Relaxed structures: Cd2SSe

One point defect at a time was put into Cd2SSe: Se vacancy (site 3 of 3); Cd vacancy (site 3 of 6); Cu interstitial. The perfect cell has 36 atoms. Its lattice was held, and the atoms relaxed.

A neutral Se vacancy (site 3 of 3) in Cd2SSe (P3m1), 36-atom cell, relaxed in PBEsol (VASP):
{"group": "P31m", "cell": {"a": 7.308, "c": 20.661}, "sites": [["Cd", "1a", 0, 0, 0.1471], ["Cd", "1a", 0, 0, 0.4956], ["Cd", "1a", 0, 0, 0.8256], ["Cd", "2b", "1/3", "2/3", 0.1698], ["Cd", "2b", "1/3", "2/3", 0.4896], ["Cd", "2b", "1/3", "2/3", 0.8388], ["Cd", "3c", 0, 0.274, 0.013], ["Cd", "3c", 0, 0.3271, 0.3274], ["Cd", "3c", 0, 0.3396, 0.6702], ["S", "1a", 0, 0, 0.3713], ["S", "1a", 0, 0, 0.7039], ["S", "2b", "1/3", "2/3", 0.3655], ["S", "2b", "1/3", "2/3", 0.7132], ["S", "3c", 0, 0.3216, 0.203], ["Se", "2b", "1/3", "2/3", 0.042], ["Se", "3c", 0, 0.3218, 0.8829], ["Se", "3c", 0, 0.3374, 0.5403]]}

A neutral Cd vacancy (site 3 of 6) in Cd2SSe (P3m1), 36-atom cell, spin-polarized, relaxed in PBEsol (VASP):
{"group": "P31m", "cell": {"a": 7.308, "c": 20.661}, "sites": [["Cd", "1a", 0, 0, 0.1781], ["Cd", "1a", 0, 0, 0.8255], ["Cd", "2b", "1/3", "2/3", 0.1788], ["Cd", "2b", "1/3", "2/3", 0.4976], ["Cd", "2b", "1/3", "2/3", 0.8228], ["Cd", "3c", 0, 0.3237, 0.3399], ["Cd", "3c", 0, 0.3309, 0.6605], ["Cd", "3c", 0, 0.3341, 0.0007], ["S", "1a", 0, 0, 0.3791], ["S", "1a", 0, 0, 0.7042], ["S", "2b", "1/3", "2/3", 0.3735], ["S", "2b", "1/3", "2/3", 0.701], ["S", "3c", 0, 0.3331, 0.2142], ["Se", "1a", 0, 0, 0.0476], ["Se", "2b", "1/3", "2/3", 0.0483], ["Se", "3c", 0, 0.3024, 0.534], ["Se", "3c", 0, 0.3351, 0.8726]]}

A neutral Cu interstitial in Cd2SSe (P3m1), 36-atom cell, relaxed in PBEsol (VASP):
37
Lattice="0 7.3078 0 -6.3287 3.6539 0 0 0 20.6613" pbc="T T T"
Cd -2.053 8.49 0.493
Se -4.162 4.836 2.558
Se -6.272 8.49 2.558
Se -2.053 8.491 2.999
Cd -2.053 3.743 3.653
Cd -4.27 7.21 3.653
Cd -6.164 10.864 3.653
S -2.053 3.642 6.163
S -4.183 7.26 6.162
S -6.251 10.914 6.162
Cd -4.162 4.836 6.941
Cd -6.272 8.49 6.941
Cd -2.053 8.49 6.858
Se -2.053 1.185 9.518
Se -4.162 4.839 9.572
Se -6.272 8.493 9.572
Cd -6.281 3.626 10.482
Cd -2.053 3.61 10.482
Cd -4.153 7.28 10.482
S -6.262 3.618 13.021
S -2.053 3.634 13.021
S -4.172 7.272 13.021
Cd -2.053 1.187 13.607
Cd -4.162 4.841 13.744
Cd -6.272 8.495 13.744
S -2.053 1.196 16.251
S -4.162 4.846 16.306
S -6.272 8.5 16.306
Cd -6.236 3.608 16.991
Cd -2.053 3.67 16.996
Cd -4.198 7.262 16.991
Cu -2.053 8.477 18.528
Se -2.053 3.485 19.709
Se -4.048 7.339 19.711
Se -0.057 7.339 19.711
Cd -4.161 4.836 20.557
Cd -6.273 8.49 20.557
